Relaxed structures from a DFT study of Ti on Nb's site in LiNbO3 (R3c)

They can include metastable forms and reference structures, such as a clean host or a free molecule. Learned potentials proposed many of the starting structures, and made any amorphous part.

A periodic cell (Li16Nb15O48Ti, charge -1), relaxed in r2SCAN:
80
Lattice="-5.1376 -8.8986 0 -10.2753 0 0 -5.1376 -2.9662 -9.2559" pbc="T T T"
Li -15.422 -11.835 -9.252
Li -17.955 -7.42 -9.253
Li -12.862 -7.433 -9.254
Li -5.136 -2.962 -9.143
Nb -18.004 -10.386 -8.538
Nb -12.828 -10.399 -8.54
Nb -15.401 -5.91 -8.539
Nb -10.274 -5.931 -8.542
O -14.525 -10.561 -7.679
O -17.295 -8.84 -7.674
O -12.159 -8.833 -7.683
O -14.423 -7.303 -7.676
O -9.302 -7.305 -7.662
O -11.954 -6.091 -7.667
O -6.821 -6.118 -7.687
O -9.573 -4.403 -7.661
O -11.845 -2.85 -7.682
O -9.366 -10.59 -7.643
O -14.759 -4.398 -7.634
O -6.699 -2.816 -7.642
Li -15.413 -8.902 -6.952
Li -10.281 -8.972 -6.907
Li -12.894 -4.419 -6.905
Li -7.631 -4.428 -6.915
Nb -12.845 -7.419 -6.246
Nb -7.703 -7.414 -6.244
Nb -10.277 -2.961 -6.243
Ti -5.137 -2.963 -6.212
O -16.11 -10.321 -5.363
O -10.913 -10.339 -5.36
O -13.834 -8.787 -5.362
O -16.302 -7.583 -5.356
O -11.173 -7.598 -5.362
O -13.535 -5.894 -5.354
O -8.386 -5.873 -5.37
O -11.272 -4.325 -5.369
O -6.144 -4.279 -5.364
O -13.777 -3.176 -5.356
O -8.677 -8.774 -5.349
O -8.619 -3.122 -5.339
Li -5.147 -5.887 -4.65
Li -7.667 -1.492 -4.651
Li -10.274 -5.929 -4.594
Li -2.602 -1.509 -4.645
Nb -10.288 -8.943 -3.952
Nb -12.875 -4.415 -3.954
Nb -7.661 -4.435 -3.954
Nb -15.412 -8.897 -3.925
O -9.61 -7.38 -3.063
O -11.86 -5.788 -3.064
O -9.358 -4.642 -3.07
O -11.966 -9.083 -3.049
O -6.812 -9.067 -3.038
O -14.719 -7.369 -3.033
O -6.706 -5.819 -3.049
O -4.248 -4.632 -3.03
O -12.157 -2.897 -3.047
O -7.021 -2.909 -3.022
O -9.297 -1.367 -3.037
O -4.146 -1.367 -3.026
Li -12.819 -7.394 -2.301
Li -7.736 -7.405 -2.305
Li -10.267 -2.999 -2.308
Li -5.135 -2.969 -2.303
Nb -10.276 -5.932 -1.637
Nb -5.144 -5.935 -1.61
Nb -7.709 -1.474 -1.609
Nb -2.561 -1.484 -1.609
O -11.282 -7.288 -0.751
O -10.949 -4.388 -0.751
O -13.543 -8.844 -0.72
O -8.391 -8.85 -0.72
O -6.126 -7.304 -0.725
O -13.749 -6.107 -0.715
O -8.604 -6.124 -0.746
O -5.829 -4.395 -0.727
O -8.696 -2.841 -0.723
O -3.557 -2.848 -0.727
O -6.035 -1.652 -0.72
O -11.169 -1.649 -0.714

A periodic cell (Li16Nb15O48Ti, charge +1), relaxed in r2SCAN:
80
Lattice="-5.1376 -8.8986 0 -10.2753 0 0 -5.1376 -2.9662 -9.2559" pbc="T T T"
Li -12.831 -7.366 -9.217
Li -7.716 -7.407 -9.217
Li -10.209 -3.038 -9.248
Nb -17.736 -10.364 -8.663
Nb -12.846 -10.338 -8.54
Nb -15.433 -5.921 -8.539
Nb -10.268 -5.947 -8.535
O -14.489 -10.555 -7.651
O -14.423 -7.294 -7.663
O -9.302 -7.327 -7.659
O -11.967 -6.093 -7.678
O -6.861 -6.141 -7.7
O -14.849 -4.403 -7.659
O -11.754 -2.882 -7.727
O -6.703 -2.829 -7.671
O -17.254 -8.857 -7.645
O -12.152 -8.824 -7.636
O -9.578 -4.416 -7.649
O -9.112 -10.715 -7.286
Li -7.729 -4.495 -6.953
Li -12.939 -4.371 -7.01
Li -15.381 -8.878 -6.884
Li -10.281 -8.878 -6.81
Ti -5.423 -2.937 -6.275
Nb -12.863 -7.362 -6.245
Nb -7.704 -7.41 -6.233
Nb -10.286 -2.975 -6.222
O -13.797 -2.561 -6.065
O -16.071 -10.31 -5.367
O -8.375 -5.861 -5.36
O -13.544 -5.744 -5.387
O -11.034 -10.331 -5.345
O -13.848 -8.715 -5.345
O -8.739 -8.729 -5.342
O -16.314 -7.579 -5.334
O -11.208 -7.568 -5.338
O -11.341 -4.295 -5.326
O -6.12 -4.313 -5.301
O -8.616 -3.156 -5.337
Li -7.699 -10.298 -4.673
Li -10.205 -5.972 -4.665
Li -12.882 -10.359 -4.603
Li -5.134 -5.901 -4.631
Nb -15.414 -8.887 -3.914
Nb -10.318 -8.94 -3.928
Nb -7.652 -4.445 -3.94
Nb -12.788 -4.597 -3.844
O -6.827 -9.095 -3.064
O -9.417 -4.66 -3.069
O -12.235 -2.922 -3.145
O -4.173 -1.388 -3.053
O -11.981 -9.091 -3.011
O -9.618 -7.382 -3.042
O -14.725 -7.346 -3.024
O -6.726 -5.819 -3.003
O -4.238 -4.63 -3.049
O -7.052 -2.926 -3.001
O -9.289 -1.347 -3.029
O -11.897 -5.921 -2.948
Li -12.884 -7.508 -2.304
Li -7.709 -7.472 -2.347
Li -5.148 -2.989 -2.289
Li -10.302 -2.943 -2.332
Nb -10.159 -5.88 -1.648
Nb -5.15 -5.95 -1.585
Nb -7.719 -1.493 -1.578
Nb -2.599 -1.501 -1.635
O -11.186 -1.729 -0.785
O -13.537 -8.848 -0.664
O -8.358 -8.847 -0.731
O -11.176 -7.336 -0.723
O -6.091 -7.321 -0.688
O -8.536 -6.092 -0.715
O -10.982 -4.458 -0.744
O -5.82 -4.408 -0.719
O -8.723 -2.86 -0.721
O -3.579 -2.858 -0.733
O -6.038 -1.682 -0.719
O -13.765 -6.169 -0.618
Li -10.307 -0.104 -0.016

A periodic cell (Li16Nb15O48Ti, charge +3), relaxed in r2SCAN:
80
Lattice="-5.1376 -8.8986 0 -10.2753 0 0 -5.1376 -2.9662 -9.2559" pbc="T T T"
Li -10.191 -3.056 -9.253
Li -12.8 -7.373 -9.204
Li -7.748 -7.412 -9.195
Nb -17.743 -10.338 -8.667
Nb -15.415 -5.988 -8.58
Nb -10.27 -5.95 -8.559
Nb -12.899 -10.356 -8.539
O -14.557 -10.569 -7.659
O -11.945 -6.199 -7.666
O -6.787 -6.063 -7.66
O -14.693 -4.412 -7.651
O -9.71 -4.374 -7.65
O -12.164 -8.916 -7.58
O -17.264 -8.825 -7.642
O -14.41 -7.299 -7.648
O -9.24 -7.26 -7.648
O -6.893 -2.984 -7.646
O -11.966 -2.839 -7.578
O -9.361 -10.481 -7.521
Li -12.793 -4.544 -7.069
Li -10.295 -8.762 -6.958
Li -15.391 -8.891 -6.875
Li -7.94 -4.553 -6.931
Ti -5.502 -3.359 -6.582
Nb -12.855 -7.408 -6.207
Nb -7.656 -7.384 -6.222
Nb -10.329 -2.944 -6.197
O -4.025 -2.041 -6.143
O -10.438 -10.568 -5.512
O -8.398 -5.84 -5.369
O -16.113 -10.289 -5.339
O -13.836 -8.776 -5.336
O -8.655 -8.658 -5.26
O -11.169 -7.668 -5.335
O -16.268 -7.556 -5.328
O -13.509 -5.803 -5.348
O -6.147 -4.412 -5.319
O -11.396 -4.291 -5.321
O -8.665 -3.16 -5.321
Li -10.243 -5.927 -4.776
Li -15.37 -5.924 -4.573
Li -7.623 -10.221 -4.51
Li -7.895 -1.509 -4.489
Nb -15.407 -8.86 -3.905
Nb -10.188 -8.839 -3.867
Nb -7.682 -4.485 -3.921
Nb -12.763 -4.625 -3.792
O -11.909 -9.174 -3.133
O -4.24 -4.644 -3.058
O -12.217 -2.939 -3.107
O -7.038 -2.923 -3.071
O -4.104 -1.379 -3.056
O -6.791 -9.097 -3.019
O -9.541 -7.364 -2.95
O -14.717 -7.344 -2.996
O -6.738 -5.824 -2.983
O -9.425 -4.656 -3.033
O -9.273 -1.331 -3.022
O -11.861 -5.953 -2.906
Li -12.858 -7.565 -2.358
Li -5.126 -2.981 -2.371
Li -10.294 -2.893 -2.381
Li -7.641 -7.474 -2.275
Nb -10.164 -5.851 -1.612
Nb -5.147 -5.945 -1.566
Nb -7.678 -1.513 -1.606
Nb -2.579 -1.512 -1.597
O -11.147 -1.722 -0.769
O -13.456 -8.828 -0.744
O -8.365 -8.849 -0.731
O -11.153 -7.327 -0.683
O -6.116 -7.311 -0.663
O -8.557 -6.083 -0.659
O -10.986 -4.428 -0.687
O -5.824 -4.398 -0.719
O -8.682 -2.858 -0.719
O -3.557 -2.868 -0.707
O -6.008 -1.678 -0.735
O -13.773 -6.149 -0.609
Li -15.368 -8.949 -0.398

A periodic cell (Li16Nb15O48Ti, atomic moments summing to 0.8 μB), relaxed in r2SCAN:
80
Lattice="-5.1376 -8.8986 0 -10.2753 0 0 -5.1376 -2.9662 -9.2559" pbc="T T T"
Li -17.956 -7.423 -9.246
Li -5.123 -2.956 -9.223
Nb -12.849 -10.372 -8.559
Nb -10.255 -5.94 -8.554
Nb -18.02 -10.38 -8.538
Nb -15.399 -5.904 -8.536
O -14.531 -10.56 -7.679
O -9.393 -10.592 -7.681
O -12.16 -8.857 -7.66
O -17.301 -8.844 -7.669
O -14.419 -7.292 -7.667
O -9.286 -7.309 -7.668
O -11.94 -6.139 -7.68
O -6.81 -6.118 -7.682
O -9.597 -4.402 -7.657
O -11.866 -2.853 -7.679
O -6.728 -2.849 -7.66
O -14.731 -4.387 -7.614
Li -12.824 -4.484 -7.006
Li -10.255 -8.954 -6.916
Li -15.423 -8.889 -6.945
Li -7.705 -4.459 -6.921
Ti -5.287 -2.992 -6.325
Nb -10.292 -2.94 -6.254
Nb -12.848 -7.411 -6.24
Nb -7.698 -7.413 -6.241
O -10.876 -10.396 -5.354
O -16.103 -10.306 -5.366
O -13.832 -8.781 -5.361
O -16.3 -7.582 -5.351
O -11.179 -7.624 -5.351
O -13.524 -5.86 -5.365
O -8.403 -5.878 -5.375
O -11.354 -4.291 -5.388
O -6.176 -4.302 -5.39
O -8.682 -8.773 -5.349
O -13.833 -3.068 -5.315
O -8.645 -3.139 -5.342
Li -5.144 -5.885 -4.666
Li -7.694 -10.348 -4.636
Li -10.267 -5.922 -4.615
Li -7.685 -1.504 -4.611
Nb -15.4 -8.888 -3.921
Nb -10.261 -8.932 -3.938
Nb -12.831 -4.471 -3.905
Nb -7.679 -4.451 -3.947
O -11.946 -9.105 -3.061
O -6.707 -5.82 -3.05
O -9.381 -4.657 -3.07
O -4.251 -4.617 -3.057
O -6.799 -9.081 -3.036
O -14.71 -7.355 -3.042
O -9.594 -7.387 -3.041
O -11.855 -5.832 -3.042
O -12.152 -2.924 -3.04
O -7.031 -2.918 -3.038
O -9.289 -1.364 -3.038
O -4.124 -1.378 -3.031
Li -12.823 -7.435 -2.292
Li -7.706 -7.419 -2.323
Li -10.249 -2.989 -2.319
Li -5.139 -2.966 -2.319
Nb -10.262 -5.936 -1.607
Nb -5.139 -5.934 -1.616
Nb -7.703 -1.48 -1.612
Nb -2.558 -1.486 -1.605
O -8.389 -8.851 -0.723
O -13.524 -8.838 -0.742
O -11.263 -7.29 -0.74
O -6.129 -7.297 -0.728
O -13.74 -6.107 -0.728
O -8.583 -6.112 -0.722
O -10.938 -4.394 -0.732
O -5.82 -4.396 -0.738
O -3.549 -2.854 -0.725
O -8.696 -2.84 -0.72
O -11.161 -1.652 -0.709
O -6.032 -1.667 -0.724
Li -10.293 -8.892 -0.003
Li -7.698 -4.444 -0.001

A periodic cell (Li16Nb15O48Ti, charge +2, atomic moments summing to 0.8 μB), relaxed in r2SCAN:
80
Lattice="-5.1376 -8.8986 0 -10.2753 0 0 -5.1376 -2.9662 -9.2559" pbc="T T T"
Li -12.817 -7.354 -9.216
Li -7.708 -7.401 -9.211
Li -10.17 -3.08 -9.242
Nb -17.639 -10.348 -8.746
Nb -12.876 -10.322 -8.556
Nb -10.262 -5.96 -8.543
Nb -15.426 -5.891 -8.513
O -14.514 -10.553 -7.66
O -17.268 -8.865 -7.651
O -9.293 -7.325 -7.654
O -11.959 -6.135 -7.682
O -6.848 -6.135 -7.683
O -9.61 -4.411 -7.652
O -11.796 -2.877 -7.709
O -6.774 -2.867 -7.664
O -12.169 -8.84 -7.624
O -14.429 -7.27 -7.643
O -14.824 -4.354 -7.607
O -9.123 -10.715 -7.279
Li -12.848 -4.473 -7.088
Li -7.798 -4.524 -6.959
Li -15.388 -8.878 -6.87
Li -10.341 -8.792 -6.793
Ti -5.533 -2.988 -6.307
Nb -12.873 -7.366 -6.229
Nb -7.7 -7.416 -6.227
Nb -10.294 -2.968 -6.22
O -13.839 -2.414 -6.141
O -11 -10.366 -5.364
O -16.073 -10.306 -5.358
O -8.382 -5.871 -5.354
O -13.533 -5.751 -5.372
O -8.732 -8.752 -5.347
O -13.846 -8.731 -5.338
O -16.312 -7.586 -5.333
O -11.209 -7.587 -5.335
O -11.373 -4.283 -5.337
O -6.141 -4.343 -5.295
O -8.624 -3.163 -5.339
Li -10.215 -5.973 -4.699
Li -12.875 -10.369 -4.596
Li -7.619 -10.241 -4.579
Li -15.396 -5.916 -4.614
Nb -15.402 -8.885 -3.908
Nb -10.294 -8.93 -3.918
Nb -7.648 -4.457 -3.931
Nb -12.776 -4.608 -3.82
O -9.425 -4.631 -3.076
O -4.234 -4.632 -3.051
O -12.224 -2.922 -3.131
O -4.156 -1.393 -3.054
O -11.965 -9.104 -3.02
O -6.811 -9.099 -3.05
O -9.6 -7.378 -3.049
O -14.727 -7.337 -3.027
O -6.729 -5.819 -2.986
O -7.059 -2.93 -2.999
O -9.28 -1.339 -3.012
O -11.876 -5.928 -2.924
Li -12.89 -7.514 -2.371
Li -7.7 -7.477 -2.35
Li -5.143 -2.996 -2.303
Li -10.299 -2.906 -2.334
Nb -10.13 -5.827 -1.676
Nb -5.134 -5.959 -1.572
Nb -7.706 -1.488 -1.575
Nb -2.595 -1.504 -1.624
O -11.181 -1.728 -0.761
O -13.515 -8.83 -0.651
O -8.35 -8.843 -0.738
O -11.097 -7.356 -0.74
O -6.075 -7.317 -0.653
O -8.524 -6.079 -0.717
O -10.958 -4.458 -0.713
O -5.811 -4.407 -0.725
O -3.57 -2.861 -0.723
O -8.72 -2.835 -0.694
O -6.032 -1.687 -0.717
O -13.737 -6.168 -0.632
Li -10.3 -0.093 -0.089

A periodic cell (Li16Nb15O48Ti, charge +3), relaxed in r2SCAN:
80
Lattice="-5.1376 -8.8986 0 -10.2753 0 0 -5.1376 -2.9662 -9.2559" pbc="T T T"
Li -7.907 -7.508 -9.251
Li -12.794 -7.369 -9.204
Li -10.19 -3.045 -9.248
Nb -15.594 -6.297 -8.823
Nb -17.702 -10.369 -8.712
Nb -12.824 -10.356 -8.564
Nb -10.237 -5.929 -8.576
O -14.474 -10.565 -7.666
O -17.297 -8.864 -7.664
O -12.154 -8.854 -7.651
O -14.443 -7.293 -7.692
O -9.244 -7.302 -7.69
O -11.924 -6.178 -7.704
O -11.728 -2.852 -7.727
O -6.668 -2.882 -7.675
O -6.767 -6.08 -7.634
O -9.581 -4.416 -7.648
O -9.205 -10.992 -7.532
Li -12.463 -4.531 -6.985
Li -7.73 -4.524 -6.979
Li -15.393 -8.899 -6.86
Li -10.322 -8.722 -6.834
O -14.051 -3.359 -6.82
Nb -12.873 -7.383 -6.247
Nb -7.73 -7.416 -6.218
Nb -10.232 -2.926 -6.232
Ti -5.616 -2.856 -6.128
O -13.548 -5.767 -5.457
O -16.078 -10.309 -5.36
O -8.764 -8.784 -5.392
O -13.868 -8.735 -5.359
O -11.324 -4.273 -5.385
O -13.952 -2.969 -5.393
O -11.16 -10.236 -5.305
O -16.333 -7.597 -5.335
O -11.213 -7.568 -5.344
O -8.413 -5.878 -5.338
O -6.177 -4.344 -5.318
O -8.582 -3.133 -5.327
Li -10.299 -5.915 -4.829
Li -15.412 -5.919 -4.694
Li -7.674 -10.291 -4.631
Li -12.973 -10.33 -4.534
Nb -10.33 -8.97 -3.936
Nb -15.411 -8.865 -3.922
Nb -12.831 -4.527 -3.916
Nb -7.683 -4.463 -3.915
O -9.536 -7.376 -3.07
O -11.878 -5.87 -3.056
O -4.248 -4.651 -3.056
O -12.211 -2.92 -3.105
O -4.17 -1.376 -3.059
O -11.947 -9.067 -2.976
O -6.811 -9.128 -3.046
O -14.729 -7.339 -3.041
O -6.755 -5.832 -3.009
O -9.437 -4.596 -3.021
O -7.064 -2.94 -2.979
O -9.262 -1.333 -3.036
Li -10.309 -2.897 -2.62
Li -12.888 -7.463 -2.382
Li -7.618 -7.505 -2.332
Li -5.142 -2.991 -2.293
Nb -10.118 -6.029 -1.813
Nb -5.156 -5.931 -1.619
Nb -7.722 -1.498 -1.565
Nb -2.56 -1.502 -1.615
O -11.184 -7.352 -0.786
O -11.14 -4.577 -0.752
O -3.567 -2.874 -0.758
O -13.526 -8.857 -0.691
O -8.363 -8.861 -0.741
O -6.153 -7.308 -0.737
O -8.602 -6.091 -0.707
O -5.811 -4.402 -0.74
O -11.166 -1.707 -0.678
O -6.036 -1.678 -0.711
O -13.809 -6.213 -0.618
O -8.756 -2.79 -0.585
Li -15.443 -8.883 -0.143

A periodic cell (Li38Nb37O114Ti, charge -1), relaxed in r2SCAN:
190
Lattice="7.7065 10.3818 4.6279 12.8441 -1.4831 -4.6279 -5.1376 11.8649 -4.6279" pbc="T T T"
Li 7.707 10.386 -9.146
O 8.36 8.956 -7.632
O 6.147 10.53 -7.635
O 8.614 11.659 -7.635
Li 5.201 8.92 -6.91
Li 10.229 8.93 -6.904
Li 7.702 13.286 -6.906
Nb 10.275 5.933 -6.233
Nb 2.571 10.383 -6.233
Ti 7.708 10.383 -6.198
Nb 10.276 14.831 -6.233
O 12.164 3.025 -5.362
O 9.286 4.564 -5.362
O 6.813 5.761 -5.361
O 11.956 5.753 -5.363
O 4.458 7.475 -5.36
O 1.572 9.018 -5.364
O 11.849 9.023 -5.36
O 6.699 9.071 -5.351
O -0.894 10.203 -5.36
O 1.878 11.925 -5.363
O 7.074 11.91 -5.35
O 12.157 11.92 -5.363
O 4.15 13.468 -5.363
O 6.813 14.651 -5.358
O 11.956 14.66 -5.361
O 9.593 16.378 -5.364
O 11.851 17.921 -5.361
O 9.589 7.454 -5.344
O 4.227 10.223 -5.337
O 9.345 10.169 -5.347
O 9.304 13.477 -5.342
Li 10.278 2.962 -4.614
Li 2.578 7.423 -4.617
Li 12.836 7.421 -4.617
Li 7.698 7.455 -4.646
Li 10.249 11.84 -4.643
Li -0.004 11.868 -4.614
Li 5.175 11.859 -4.648
Li 7.709 16.306 -4.617
Li 12.849 16.32 -4.614
Nb 10.295 -0.022 -3.895
Nb 12.854 4.448 -3.923
Nb 7.707 4.456 -3.922
Nb -0.005 8.893 -3.923
Nb 5.187 8.913 -3.945
Nb 10.241 8.935 -3.945
Nb -2.597 13.343 -3.895
Nb 2.575 13.345 -3.922
Nb 7.694 13.3 -3.945
Nb 12.839 13.346 -3.922
Nb 10.274 17.807 -3.922
Nb 15.424 17.826 -3.895
O 11.267 7.56 -3.054
O 3.483 8.709 -3.055
O 8.372 14.876 -3.054
O 8.597 -0.181 -3.044
O 5.825 1.541 -3.045
O 10.958 1.547 -3.048
O 3.563 3.086 -3.045
O 8.697 3.09 -3.047
O 13.833 3.08 -3.04
O 6.031 4.272 -3.048
O 11.173 4.277 -3.048
O 3.26 5.986 -3.045
O 8.393 5.991 -3.039
O 13.531 5.993 -3.047
O 0.994 7.534 -3.048
O 6.139 7.533 -3.043
O -1.68 8.727 -3.042
O 8.595 8.722 -3.024
O 13.738 8.727 -3.046
O 0.688 10.433 -3.048
O 5.827 10.442 -3.021
O 10.96 10.448 -3.042
O 16.098 10.442 -3.045
O -1.569 11.984 -3.048
O 3.561 11.985 -3.039
O 8.7 11.981 -3.023
O 13.836 11.986 -3.048
O 0.897 13.17 -3.048
O 6.023 13.164 -3.043
O 11.167 13.171 -3.04
O 16.305 13.172 -3.046
O -1.885 14.892 -3.044
O 3.255 14.888 -3.048
O 13.528 14.886 -3.047
O 0.992 16.433 -3.045
O 6.124 16.432 -3.045
O 11.261 16.436 -3.048
O 16.409 16.433 -3.044
O 3.46 17.618 -3.046
O 8.597 17.619 -3.048
O 13.732 17.614 -3.049
O 10.97 19.339 -3.039
Li 7.711 1.483 -2.305
Li 0.007 5.932 -2.302
Li 5.144 5.933 -2.303
Li 10.283 5.946 -2.314
Li 15.412 5.938 -2.302
Li 2.579 10.37 -2.314
Li 7.709 10.382 -2.299
Li 12.843 10.386 -2.303
Li 0 14.829 -2.305
Li 5.137 14.827 -2.303
Li 10.262 14.83 -2.314
Li 15.413 14.834 -2.305
Li 7.705 19.277 -2.302
Nb -0.001 2.962 -1.6
Nb 5.136 2.96 -1.6
Nb 10.282 2.967 -1.613
Nb 2.585 7.431 -1.621
Nb 7.707 7.415 -1.605
Nb 12.825 7.422 -1.62
Nb 17.989 7.418 -1.6
Nb -0.003 11.861 -1.612
Nb 5.138 11.867 -1.605
Nb 10.277 11.866 -1.605
Nb 15.42 11.867 -1.6
Nb 2.565 16.32 -1.6
Nb 7.712 16.295 -1.621
Nb 12.842 16.32 -1.612
Nb 5.134 20.769 -1.6
O 1.88 0.056 -0.719
O 4.146 1.605 -0.731
O 1.674 2.786 -0.72
O 6.818 2.79 -0.732
O 4.456 4.511 -0.731
O 9.593 4.51 -0.735
O 1.585 6.061 -0.735
O 6.716 6.05 -0.727
O 11.85 6.053 -0.732
O 4.254 7.241 -0.728
O 9.384 7.239 -0.727
O 14.511 7.242 -0.734
O 1.886 8.959 -0.733
O 7.023 8.956 -0.721
O 12.155 8.963 -0.73
O 17.303 8.958 -0.722
O 4.145 10.502 -0.728
O 9.285 10.503 -0.721
O 14.418 10.503 -0.731
O 19.563 10.5 -0.719
O 1.678 11.686 -0.734
O 6.813 11.69 -0.719
O 11.954 11.691 -0.726
O 17.088 11.688 -0.73
O 4.451 13.407 -0.727
O 9.592 13.408 -0.729
O 14.728 13.41 -0.733
O 1.575 14.949 -0.733
O 6.713 14.944 -0.73
O 11.85 14.952 -0.735
O 4.247 16.135 -0.73
O 9.384 16.136 -0.731
O 7.026 17.846 -0.736
O 1.886 17.855 -0.732
O 4.143 19.405 -0.721
O 1.677 20.593 -0.717
Li 7.71 4.448 0.011
Li 2.573 4.451 0.01
Li 5.139 8.902 0.016
Li 10.274 8.899 0.016
Li 15.412 8.903 0.01
Li 2.567 13.349 0.012
Li 7.709 13.348 0.016
Li 12.847 13.353 0.012
Li 5.138 17.796 0.01
Nb 5.139 5.934 0.708
Nb 10.275 5.931 0.706
Nb 2.569 10.385 0.706
Nb 7.707 10.382 0.712
Nb 12.844 10.382 0.709
Nb 5.139 14.83 0.708
Nb 10.279 14.832 0.706
O 3.461 5.76 1.579
O 5.827 7.475 1.589
O 10.956 7.474 1.587
O 3.564 9.023 1.586
O 8.697 9.017 1.59
O 13.832 9.016 1.579
O 6.03 10.207 1.589
O 11.165 10.206 1.588
O 8.396 11.922 1.59
O 6.13 13.465 1.589
O 8.601 14.649 1.586
O 5.828 16.37 1.58
Li 7.709 7.412 2.338
Li 5.135 11.867 2.338
Li 10.28 11.868 2.338

A periodic cell (Li38Nb37O114Ti, charge +1), relaxed in r2SCAN:
190
Lattice="7.7065 10.3818 4.6279 12.8441 -1.4831 -4.6279 -5.1376 11.8649 -4.6279" pbc="T T T"
O 8.288 8.972 -7.667
O 6.12 10.539 -7.695
O 8.882 11.552 -7.298
Li 10.187 8.984 -7.03
Li 5.119 8.87 -6.946
Li 7.723 13.368 -6.833
Nb 10.288 5.989 -6.265
Ti 7.403 10.417 -6.298
Nb 2.572 10.381 -6.231
Nb 10.287 14.856 -6.233
O 9.313 10.805 -6.085
O 12.17 3.032 -5.36
O 9.294 4.623 -5.359
O 6.825 5.77 -5.36
O 4.458 7.472 -5.355
O 9.591 7.595 -5.404
O 1.578 9.021 -5.356
O 11.776 9.072 -5.362
O -0.884 10.201 -5.366
O 4.244 10.213 -5.355
O 1.899 11.931 -5.365
O 6.955 11.937 -5.361
O 12.172 11.931 -5.385
O 4.144 13.474 -5.368
O 9.273 13.531 -5.351
O 6.814 14.661 -5.362
O 11.961 14.662 -5.355
O 9.607 16.4 -5.361
O 11.859 17.92 -5.352
O 11.934 5.791 -5.341
O 6.71 9.054 -5.337
Li 7.702 7.477 -4.657
Li 10.284 11.949 -4.683
Li 10.287 3.003 -4.634
Li 2.577 7.412 -4.617
Li 12.888 7.42 -4.635
Li 0.066 11.825 -4.639
Li 5.124 11.879 -4.608
Li 7.721 16.294 -4.597
Li 12.858 16.32 -4.612
Nb 10.24 0.063 -3.953
Nb 7.758 4.478 -3.954
Nb -2.335 13.374 -4.048
Nb 12.858 4.453 -3.916
Nb 10.35 8.76 -3.872
Nb 0.01 8.892 -3.926
Nb 5.16 8.915 -3.92
Nb 7.674 13.304 -3.936
Nb 2.59 13.35 -3.915
Nb 12.852 13.357 -3.926
Nb 10.295 17.784 -3.894
Nb 15.398 17.822 -3.9
O 8.596 -0.167 -3.054
O 5.831 1.552 -3.079
O 10.98 1.553 -3.055
O 8.706 3.098 -3.065
O 6.042 4.3 -3.059
O 11.174 4.275 -3.05
O 8.421 6.003 -3.054
O -1.681 8.749 -3.054
O 3.462 8.707 -3.051
O 8.615 8.744 -3.095
O 13.712 8.699 -3.06
O 10.911 10.426 -3.147
O -1.483 11.96 -3.132
O 8.697 11.952 -3.085
O 11.168 13.157 -3.071
O 1.005 16.436 -3.056
O 13.703 17.603 -3.05
O 3.566 3.074 -3.048
O 13.847 3.085 -3.048
O 3.257 5.978 -3.041
O 13.539 5.99 -3.025
O 11.264 7.447 -2.989
O 0.988 7.526 -3.043
O 6.15 7.544 -3.047
O 0.704 10.419 -3.031
O 5.814 10.441 -3.012
O 16.092 10.437 -3.043
O 3.564 11.989 -3.033
O 13.843 11.98 -3.046
O 0.906 13.177 -3.046
O 6.013 13.174 -3.022
O 16.312 13.178 -3.038
O -1.839 14.894 -3.049
O 3.264 14.895 -3.049
O 8.357 14.868 -3.043
O 13.537 14.879 -3.036
O 6.126 16.44 -3.031
O 11.266 16.412 -3.033
O 16.41 16.452 -3.03
O 3.466 17.628 -3.04
O 8.612 17.616 -3.038
O 10.971 19.341 -3.034
Li 7.712 1.482 -2.308
Li 0.008 5.928 -2.299
Li 15.436 5.93 -2.303
Li 5.143 5.973 -2.317
Li 2.586 10.371 -2.306
Li 7.711 10.373 -2.317
Li 12.829 10.373 -2.334
Li 0.038 14.845 -2.285
Li 5.138 14.835 -2.289
Li 10.26 14.808 -2.318
Li 15.424 14.846 -2.316
Li 7.708 19.278 -2.299
Li 10.275 5.88 -2.242
Nb 5.215 3.053 -1.686
Nb -0.009 2.961 -1.598
Nb 10.283 2.972 -1.606
Nb 2.581 7.422 -1.616
Nb 7.715 7.424 -1.615
Nb 12.907 7.398 -1.558
Nb 17.977 7.419 -1.606
Nb 0.009 11.876 -1.622
Nb 5.145 11.872 -1.585
Nb 10.266 11.85 -1.641
Nb 15.393 11.867 -1.619
Nb 2.575 16.326 -1.599
Nb 7.711 16.296 -1.609
Nb 12.848 16.315 -1.595
Nb 5.138 20.769 -1.592
O 4.207 1.596 -0.765
O 11.951 11.648 -0.782
O 1.886 0.066 -0.685
O 6.827 2.803 -0.747
O 4.458 4.502 -0.742
O 9.601 4.519 -0.738
O 1.566 6.066 -0.732
O 6.727 6.06 -0.74
O 11.887 6.051 -0.7
O 4.255 7.231 -0.74
O 9.396 7.242 -0.741
O 14.568 7.262 -0.705
O 12.165 8.946 -0.738
O 1.894 8.958 -0.733
O 7.038 8.963 -0.738
O 17.307 8.968 -0.734
O 4.135 10.508 -0.717
O 9.286 10.493 -0.744
O 14.436 10.501 -0.73
O 19.582 10.49 -0.71
O 1.662 11.678 -0.721
O 6.823 11.696 -0.717
O 17.103 11.702 -0.744
O 4.457 13.409 -0.702
O 9.6 13.381 -0.744
O 14.745 13.415 -0.735
O 11.86 14.938 -0.728
O 1.58 14.95 -0.734
O 6.717 14.953 -0.703
O 4.254 16.141 -0.718
O 9.389 16.117 -0.728
O 7.035 17.847 -0.728
O 1.88 17.851 -0.739
O 4.145 19.419 -0.713
O 1.674 20.577 -0.745
O 1.645 2.748 -0.631
Li 2.561 4.474 0.01
Li 7.724 4.462 0.023
Li 5.144 8.903 0.001
Li 10.28 8.899 0.019
Li 15.434 8.91 0.03
Li 7.717 13.348 0.017
Li 12.843 13.326 -0.038
Li 2.572 13.351 0.007
Li 5.138 17.808 0.001
Li 2.552 22.176 -0.007
Nb 5.15 5.939 0.709
Nb 10.282 5.941 0.719
Nb 2.567 10.377 0.713
Nb 7.714 10.384 0.709
Nb 12.84 10.38 0.702
Nb 5.14 14.845 0.717
Nb 10.286 14.827 0.702
O 3.467 5.759 1.572
O 5.824 7.479 1.577
O 10.958 7.484 1.595
O 3.559 9.016 1.587
O 8.708 9.029 1.594
O 13.837 9.025 1.58
O 6.037 10.204 1.578
O 11.17 10.215 1.589
O 8.397 11.925 1.596
O 6.135 13.482 1.612
O 8.621 14.631 1.606
O 5.816 16.396 1.612
Li 7.706 7.422 2.335
Li 5.135 11.86 2.304
Li 10.277 11.864 2.266
